Relaxed structures: Cd2ZnTe3

In Cd2ZnTe3, every Cd atom was replaced by Mg or Hg. Each began in the structure of Cd2ZnTe3, and the atoms and the lattice relaxed within its symmetry.

Cd2ZnTe3 (I-4m2), relaxed in LDA (Quantum ESPRESSO):
{"group": "I-4m2", "cell": {"a": 4.432, "c": 18.868}, "sites": [["Cd", "4e", 0, 0, 0.3375], ["Te", "2d", 0, 0.5, 0.75], ["Te", "4f", 0, 0.5, 0.0746], ["Zn", "2a", 0, 0, 0]]}

Cd2ZnTe3 (I-4m2), relaxed in LAK (VASP):
{"group": "I-4m2", "cell": {"a": 4.616, "c": 19.712}, "sites": [["Cd", "4e", 0, 0, 0.3376], ["Te", "2d", 0, 0.5, 0.75], ["Te", "4f", 0, 0.5, 0.0744], ["Zn", "2a", 0, 0, 0]]}

Mg2ZnTe3 (I-4m2), relaxed in LDA (Quantum ESPRESSO):
{"group": "I-4m2", "cell": {"a": 4.4, "c": 18.878}, "sites": [["Mg", "4e", 0, 0, 0.3367], ["Te", "2d", 0, 0.5, 0.75], ["Te", "4f", 0, 0.5, 0.0763], ["Zn", "2a", 0, 0, 0]]}

Mg2ZnTe3 (I-4m2), relaxed in LAK (VASP):
{"group": "I-4m2", "cell": {"a": 4.537, "c": 19.324}, "sites": [["Mg", "4e", 0, 0, 0.3359], ["Te", "2d", 0, 0.5, 0.75], ["Te", "4f", 0, 0.5, 0.0781], ["Zn", "2a", 0, 0, 0]]}

Hg2ZnTe3 (I-4m2), relaxed in LDA (Quantum ESPRESSO):
{"group": "I-4m2", "cell": {"a": 4.456, "c": 18.926}, "sites": [["Hg", "4e", 0, 0, 0.3378], ["Te", "2d", 0, 0.5, 0.75], ["Te", "4f", 0, 0.5, 0.0738], ["Zn", "2a", 0, 0, 0]]}

Hg2ZnTe3 (I-4m2), relaxed in LAK (VASP):
{"group": "I-4m2", "cell": {"a": 4.626, "c": 19.745}, "sites": [["Hg", "4e", 0, 0, 0.3378], ["Te", "2d", 0, 0.5, 0.75], ["Te", "4f", 0, 0.5, 0.0738], ["Zn", "2a", 0, 0, 0]]}

Hg2ZnTe3 (I-4m2), held on the lattice of Cd2ZnTe3, relaxed in PBEsol (VASP):
{"group": "I-4m2", "cell": {"a": 4.487, "c": 19.105}, "sites": [["Hg", "4e", 0, 0, 0.3377], ["Te", "2d", 0, 0.5, 0.75], ["Te", "4f", 0, 0.5, 0.0741], ["Zn", "2a", 0, 0, 0]]}

Hg2ZnTe3 (I-4m2), held on the lattice of Cd2ZnTe3, relaxed in LDA (Quantum ESPRESSO):
{"group": "I-4m2", "cell": {"a": 4.432, "c": 18.869}, "sites": [["Hg", "4e", 0, 0, 0.3379], ["Te", "2d", 0, 0.5, 0.75], ["Te", "4f", 0, 0.5, 0.0737], ["Zn", "2a", 0, 0, 0]]}

Hg2ZnTe3 (I-4m2), held on the lattice of Cd2ZnTe3, relaxed in LAK (VASP):
{"group": "I-4m2", "cell": {"a": 4.616, "c": 19.71}, "sites": [["Hg", "4e", 0, 0, 0.3378], ["Te", "2d", 0, 0.5, 0.75], ["Te", "4f", 0, 0.5, 0.0738], ["Zn", "2a", 0, 0, 0]]}
